Relaxed structures: WSSe

The amount of Sb in a sheet of WSSe was varied, by putting it in place of one W atom (next to 4 S and 2 Se) in cells of 36, 24 and 12 atoms. In each cell the atoms and the in-plane lattice relaxed.

A sheet of WSSe, relaxed in r2SCAN (our DFT code):
6
Lattice="3.2471 0 0 0 5.6181 0 0 0 16.4243" pbc="T T F"
Se 0 3.749 6.534
S 1.624 0.934 6.668
W 0 0.033 8.213
W 1.624 2.776 8.213
S 1.624 0.934 9.757
Se 0 3.749 9.891

A sheet of WSSe, relaxed in LDA (GPAW):
6
Lattice="3.1837 0 0 0 5.5064 0 0 0 16.4243" pbc="T T F"
Se 0 3.674 6.531
S 1.592 0.915 6.669
W 0 0.029 8.213
W 1.592 2.724 8.213
S 1.592 0.915 9.756
Se 0 3.674 9.894

A sheet of WSSe, relaxed in r2SCAN+SOC (our DFT code):
6
Lattice="3.2465 0 0 0 5.6174 0 0 0 16.4243" pbc="T T F"
Se 0 3.748 6.534
S 1.623 0.934 6.668
W 0 0.033 8.213
W 1.623 2.776 8.213
S 1.623 0.934 9.757
Se 0 3.748 9.891

Sb substituting for W (next to 4 S and 2 Se) in a sheet of WSSe, 8.33% Sb, relaxed in r2SCAN (our DFT code):
36
Lattice="0 -11.4695 0 9.9454 5.7347 0 0 0 16.4243" pbc="T T F"
Se 3.377 -7.623 6.542
Se 6.569 -1.888 6.542
Se 0 -7.693 6.557
Se 0 -2.089 6.578
Se 3.251 -1.88 6.591
Se 6.694 3.855 6.591
S 1.644 -4.885 6.661
S 4.859 -4.732 6.664
S 8.034 -4.705 6.657
S 8.302 0.85 6.661
S 1.911 1.03 6.657
S 5.086 1.003 6.664
Sb 0 -11.191 8.213
W 1.735 -8.573 8.213
W 0 -5.768 8.213
W 3.294 -5.714 8.213
W 6.463 -5.615 8.213
W 1.643 -3.063 8.213
W 4.915 -2.879 8.213
W 8.21 -2.838 8.213
W 6.651 0.021 8.213
W 3.482 0.12 8.213
W 8.302 2.671 8.213
W 5.031 2.855 8.213
S 1.644 -4.885 9.764
S 4.859 -4.732 9.761
S 8.034 -4.705 9.768
Se 0 -2.089 9.848
Se 3.251 -1.88 9.834
S 8.302 0.85 9.764
S 1.911 1.03 9.768
S 5.086 1.003 9.761
Se 6.694 3.855 9.834
Se 0 -7.693 9.868
Se 3.377 -7.623 9.883
Se 6.569 -1.888 9.883

Sb substituting for W (next to 4 S and 2 Se) in a sheet of WSSe, 8.33% Sb, relaxed in PBEsol (our DFT code):
36
Lattice="0 -11.3181 0 9.8322 5.6591 0 0 0 16.4243" pbc="T T F"
Se 0 -7.59 6.55
Se 3.339 -7.522 6.528
Se 6.493 -1.862 6.528
Se 0 -2.055 6.572
Se 3.22 -1.856 6.577
Se 6.612 3.803 6.577
S 1.626 -4.817 6.653
S 4.806 -4.673 6.658
S 7.948 -4.638 6.656
S 8.207 0.842 6.653
S 1.885 1.021 6.656
S 5.026 0.986 6.658
Sb 0 -11.093 8.213
W 1.718 -8.451 8.213
W 0 -5.686 8.213
W 3.256 -5.641 8.213
W 6.393 -5.552 8.213
W 1.637 -3.013 8.213
W 4.862 -2.84 8.213
W 8.115 -2.792 8.213
W 6.576 0.018 8.213
W 3.439 0.107 8.213
W 8.196 2.646 8.213
W 4.97 2.819 8.213
S 1.626 -4.817 9.772
S 4.806 -4.673 9.768
S 7.948 -4.638 9.769
Se 3.22 -1.856 9.848
S 8.207 0.842 9.772
S 1.885 1.021 9.769
S 5.026 0.986 9.768
Se 6.612 3.803 9.848
Se 0 -7.59 9.876
Se 3.339 -7.522 9.898
Se 0 -2.055 9.853
Se 6.493 -1.862 9.898

Sb substituting for W (next to 4 S and 2 Se) in a sheet of WSSe, 12.5% Sb, relaxed in r2SCAN (our DFT code):
24
Lattice="6.7012 5.7692 0 -6.7012 5.7692 0 0 0 16.4243" pbc="T T F"
Se 0 3.792 6.583
Se -3.438 3.888 6.569
Se 3.438 3.888 6.569
S -1.601 6.663 6.646
S 1.601 6.663 6.646
Se 0 9.468 6.579
S -4.788 6.827 6.677
S 4.788 6.827 6.677
Sb 0 0.202 8.213
W -1.787 2.941 8.213
W 1.787 2.941 8.213
W -3.211 5.844 8.213
W 0 5.764 8.213
W 3.211 5.844 8.213
W -1.669 8.486 8.213
W 1.669 8.486 8.213
S -4.788 6.827 9.748
S 4.788 6.827 9.748
Se 0 3.792 9.843
S -1.601 6.663 9.779
S 1.601 6.663 9.779
Se 0 9.468 9.847
Se -3.438 3.888 9.856
Se 3.438 3.888 9.856

Sb substituting for W (next to 4 S and 2 Se) in a sheet of WSSe, 12.5% Sb, relaxed in PBEsol (our DFT code):
24
Lattice="6.6292 5.6963 0 -6.6292 5.6963 0 0 0 16.4243" pbc="T T F"
Se 0 3.741 6.578
Se -3.401 3.841 6.553
Se 3.401 3.841 6.553
S -1.585 6.58 6.64
S 1.585 6.58 6.64
Se 0 9.344 6.57
S -4.735 6.746 6.676
S 4.735 6.746 6.676
Sb 0 0.164 8.213
W -1.773 2.911 8.213
W 1.773 2.911 8.213
W 0 5.694 8.213
W -3.179 5.759 8.213
W 3.179 5.759 8.213
W -1.66 8.388 8.213
W 1.66 8.388 8.213
S -4.735 6.746 9.749
S 4.735 6.746 9.749
Se 0 3.741 9.848
S -1.585 6.58 9.785
S 1.585 6.58 9.785
Se -3.401 3.841 9.873
Se 3.401 3.841 9.873
Se 0 9.344 9.855

Sb substituting for W (next to 4 S and 2 Se) in a sheet of WSSe, 25% Sb, relaxed in r2SCAN (our DFT code):
12
Lattice="-3.4325 5.9555 0 -3.4325 -5.9555 0 0 0 16.4243" pbc="T T F"
Se -3.433 -1.968 6.636
Se -3.433 3.833 6.565
S -5.03 1.046 6.674
S -1.835 1.046 6.674
Sb -3.433 -5.91 8.213
W -3.433 0.139 8.213
W -5.12 2.899 8.213
W -1.745 2.899 8.213
Se -3.433 -1.968 9.789
S -5.03 1.046 9.752
S -1.835 1.046 9.752
Se -3.433 3.833 9.861

Sb substituting for W (next to 4 S and 2 Se) in a sheet of WSSe, 25% Sb, relaxed in PBEsol (our DFT code):
12
Lattice="-3.3973 5.8893 0 -3.3973 -5.8893 0 0 0 16.4243" pbc="T T F"
Se -3.397 -1.944 6.625
Se -3.397 3.783 6.555
S -4.977 1.041 6.672
S -1.818 1.041 6.672
Sb -3.397 -5.863 8.213
W -3.397 0.128 8.213
W -5.076 2.875 8.213
W -1.718 2.875 8.213
Se -3.397 -1.944 9.8
S -4.977 1.041 9.753
S -1.818 1.041 9.753
Se -3.397 3.783 9.87

Sb substituting for W (next to 4 S and 2 Se) in a sheet of WSSe, 25% Sb, relaxed in LDA (GPAW):
12
Lattice="-3.3688 5.8421 0 -3.3688 -5.8421 0 0 0 16.4243" pbc="T T F"
Se -3.369 -1.927 6.633
Se -3.369 3.754 6.565
S -4.939 1.031 6.682
S -1.799 1.031 6.682
Sb -3.369 -5.816 8.213
W -3.369 0.126 8.213
W -5.037 2.853 8.213
W -1.7 2.853 8.213
S -4.939 1.031 9.743
S -1.799 1.031 9.743
Se -3.369 -1.927 9.793
Se -3.369 3.754 9.86

Sb substituting for W (next to 4 S and 2 Se) in a sheet of WSSe, 25% Sb, relaxed in r2SCAN+SOC (our DFT code):
12
Lattice="-3.4287 5.9603 0 -3.4287 -5.9603 0 0 0 16.4243" pbc="T T F"
Se -3.429 -1.963 6.64
Se -3.429 3.831 6.561
S -5.028 1.049 6.67
S -1.83 1.049 6.67
Sb -3.429 -5.918 8.213
W -3.429 0.145 8.213
W -5.112 2.896 8.213
W -1.746 2.896 8.213
Se -3.429 -1.963 9.785
S -5.028 1.049 9.755
S -1.83 1.049 9.755
Se -3.429 3.831 9.865
